Relaxed structures: GaAl2P3

The amount of Si in GaAl2P3 was varied, by putting it in place of one P atom (next to 1 Al and 3 Ga) in cells of 24 and 12 atoms. In each cell the atoms and the lattice relaxed.

GaAl2P3 (P3m1), relaxed in PBE (VASP):
{"group": "P3m1", "cell": {"a": 3.894, "c": 9.532}, "sites": [["Al", "1b", "1/3", "2/3", 0.0002], ["Al", "1c", "2/3", "1/3", 0.6669], ["Ga", "1a", 0, 0, 0.3332], ["P", "1a", 0, 0, 0.0827], ["P", "1b", "1/3", "2/3", 0.7498], ["P", "1c", "2/3", "1/3", 0.4172]]}

Si substituting for P (next to 1 Al and 3 Ga) in GaAl2P3 (P3m1), 8.33% Si, spin-polarized, relaxed in PBE (VASP):
{"group": "P3m1", "cell": {"a": 7.781, "c": 9.632}, "sites": [["Al", "1a", 0, 0, 0.6749], ["Al", "1b", "1/3", "2/3", 0.9946], ["Al", "3d", 0.3357, 0.1679, 0.0008], ["Al", "3d", 0.5003, 0.0006, 0.6666], ["Ga", "1c", "2/3", "1/3", 0.3342], ["Ga", "3d", 0.167, 0.3339, 0.3276], ["P", "1b", "1/3", "2/3", 0.7472], ["P", "1c", "2/3", "1/3", 0.087], ["P", "3d", 0.0008, 0.5004, 0.4176], ["P", "3d", 0.1677, 0.3355, 0.0802], ["P", "3d", 0.3362, 0.1681, 0.7535], ["Si", "1a", 0, 0, 0.4233]]}

Si substituting for P (next to 1 Al and 3 Ga) in GaAl2P3 (P3m1), 16.7% Si, spin-polarized, relaxed in PBE (VASP):
12
Lattice="3.8839 0 0 -1.9419 3.3636 0 0 0 19.472" pbc="T T T"
P 1.942 1.121 0.69
Ga 1.942 1.121 3.06
Si 0 2.242 4.143
Al 0 2.242 6.625
P 0 0 7.438
Al 0 0 9.817
P 1.942 1.121 10.612
Ga 1.942 1.121 12.995
P 0 2.242 13.802
Al 0 2.242 16.179
P 0 0 16.978
Al 0 0 19.361
